Relaxed structures: Sc2PdAu3

In Sc2PdAu3, a fraction x of the Sc atoms was replaced by Hf. Every composition used one cell of 12 atoms with 4 of these sites, and the atoms and the lattice relaxed.

Sc2PdAu3 (P4mm), relaxed in TM (VASP):
{"group": "P4mm", "cell": {"a": 3.482, "c": 8.749}, "sites": [["Au", "1a", 0, 0, 0.6574], ["Au", "1b", 0.5, 0.5, 0.1626], ["Au", "1b", 0.5, 0.5, 0.8331], ["Pd", "1a", 0, 0, 0.3328], ["Sc", "1a", 0, 0, 0.9996], ["Sc", "1b", 0.5, 0.5, 0.4893]]}

Sc2PdAu3 (P4mm), relaxed in HISS (our DFT code):
{"group": "P4mm", "cell": {"a": 3.499, "c": 8.802}, "sites": [["Au", "1a", 0, 0, 0.6563], ["Au", "1b", 0.5, 0.5, 0.1609], ["Au", "1b", 0.5, 0.5, 0.8345], ["Pd", "1a", 0, 0, 0.3341], ["Sc", "1a", 0, 0, 0.0006], ["Sc", "1b", 0.5, 0.5, 0.4885]]}

HfSc3Pd2Au6 (I4mm), relaxed in PBEsol (our DFT code):
{"group": "I4mm", "cell": {"a": 4.927, "c": 17.297}, "sites": [["Au", "2a", 0, 0, 0.3272], ["Au", "2a", 0, 0, 0.8294], ["Au", "4b", 0, 0.5, 0.0815], ["Au", "4b", 0, 0.5, 0.4167], ["Hf", "2a", 0, 0, 0.0002], ["Pd", "2a", 0, 0, 0.1641], ["Pd", "2a", 0, 0, 0.6669], ["Sc", "2a", 0, 0, 0.5004], ["Sc", "4b", 0, 0.5, 0.2451]]}

HfScPdAu3 (Imm2), relaxed in PBEsol (our DFT code):
{"group": "Imm2", "cell": {"a": 4.927, "b": 4.927, "c": 17.295}, "sites": [["Au", "2a", 0, 0, 0.3296], ["Au", "2a", 0, 0, 0.8277], ["Au", "2b", 0, 0.5, 0.0808], ["Au", "2b", 0, 0.5, 0.417], ["Au", "2b", 0, 0.5, 0.582], ["Au", "2b", 0, 0.5, 0.9156], ["Hf", "2a", 0, 0, 0.4999], ["Hf", "2b", 0, 0.5, 0.745], ["Pd", "2a", 0, 0, 0.1674], ["Pd", "2a", 0, 0, 0.6648], ["Sc", "2a", 0, 0, 0], ["Sc", "2b", 0, 0.5, 0.2449]]}

HfScPdAu3 (Imm2), relaxed in TM (VASP):
{"group": "Imm2", "cell": {"a": 4.923, "b": 4.924, "c": 17.406}, "sites": [["Au", "2a", 0, 0, 0.3299], ["Au", "2a", 0, 0, 0.8278], ["Au", "2b", 0, 0.5, 0.0806], ["Au", "2b", 0, 0.5, 0.4171], ["Au", "2b", 0, 0.5, 0.5823], ["Au", "2b", 0, 0.5, 0.9154], ["Hf", "2a", 0, 0, 0.4999], ["Hf", "2b", 0, 0.5, 0.745], ["Pd", "2a", 0, 0, 0.1675], ["Pd", "2a", 0, 0, 0.6647], ["Sc", "2a", 0, 0, 0.9999], ["Sc", "2b", 0, 0.5, 0.2447]]}

HfScPdAu3 (Imm2), relaxed in r2SCAN+SOC (our DFT code):
{"group": "Imm2", "cell": {"a": 4.957, "b": 4.958, "c": 17.379}, "sites": [["Au", "2a", 0, 0, 0.3296], ["Au", "2a", 0, 0, 0.8273], ["Au", "2b", 0, 0.5, 0.0804], ["Au", "2b", 0, 0.5, 0.4175], ["Au", "2b", 0, 0.5, 0.582], ["Au", "2b", 0, 0.5, 0.9156], ["Hf", "2a", 0, 0, 0.4998], ["Hf", "2b", 0, 0.5, 0.7453], ["Pd", "2a", 0, 0, 0.1677], ["Pd", "2a", 0, 0, 0.6646], ["Sc", "2a", 0, 0, 0.9998], ["Sc", "2b", 0, 0.5, 0.2451]]}

HfScPdAu3 (Imm2), relaxed in HISS (our DFT code):
{"group": "Imm2", "cell": {"a": 4.95, "b": 4.951, "c": 17.486}, "sites": [["Au", "2a", 0, 0, 0.3298], ["Au", "2a", 0, 0, 0.8276], ["Au", "2b", 0, 0.5, 0.0801], ["Au", "2b", 0, 0.5, 0.4175], ["Au", "2b", 0, 0.5, 0.5817], ["Au", "2b", 0, 0.5, 0.9157], ["Hf", "2a", 0, 0, 0.5002], ["Hf", "2b", 0, 0.5, 0.7445], ["Pd", "2a", 0, 0, 0.168], ["Pd", "2a", 0, 0, 0.665], ["Sc", "2a", 0, 0, 0.0003], ["Sc", "2b", 0, 0.5, 0.2443]]}

HfScPdAu3 (Imm2), relaxed in HSE06 (our DFT code):
{"group": "Imm2", "cell": {"a": 4.963, "b": 4.964, "c": 17.475}, "sites": [["Au", "2a", 0, 0, 0.3297], ["Au", "2a", 0, 0, 0.8275], ["Au", "2b", 0, 0.5, 0.0803], ["Au", "2b", 0, 0.5, 0.4174], ["Au", "2b", 0, 0.5, 0.5818], ["Au", "2b", 0, 0.5, 0.9157], ["Hf", "2a", 0, 0, 0.5002], ["Hf", "2b", 0, 0.5, 0.7446], ["Pd", "2a", 0, 0, 0.1679], ["Pd", "2a", 0, 0, 0.665], ["Sc", "2a", 0, 0, 0.0003], ["Sc", "2b", 0, 0.5, 0.2444]]}

Hf3ScPd2Au6 (I4mm), relaxed in PBEsol (our DFT code):
{"group": "I4mm", "cell": {"a": 4.943, "c": 17.228}, "sites": [["Au", "2a", 0, 0, 0.0825], ["Au", "2a", 0, 0, 0.4151], ["Au", "2a", 0, 0, 0.5816], ["Au", "2a", 0, 0, 0.9164], ["Au", "4b", 0, 0.5, 0.329], ["Hf", "2a", 0, 0, 0.2452], ["Hf", "4b", 0, 0.5, 0.0002], ["Pd", "4b", 0, 0.5, 0.1651], ["Sc", "2a", 0, 0, 0.7452]]}

Hf2PdAu3 (P4mm), relaxed in r2SCAN+SOC (our DFT code):
{"group": "P4mm", "cell": {"a": 3.517, "c": 8.645}, "sites": [["Au", "1a", 0, 0, 0.1639], ["Au", "1a", 0, 0, 0.8302], ["Au", "1b", 0.5, 0.5, 0.6593], ["Hf", "1a", 0, 0, 0.4902], ["Hf", "1b", 0.5, 0.5, 0.0001], ["Pd", "1b", 0.5, 0.5, 0.3311]]}
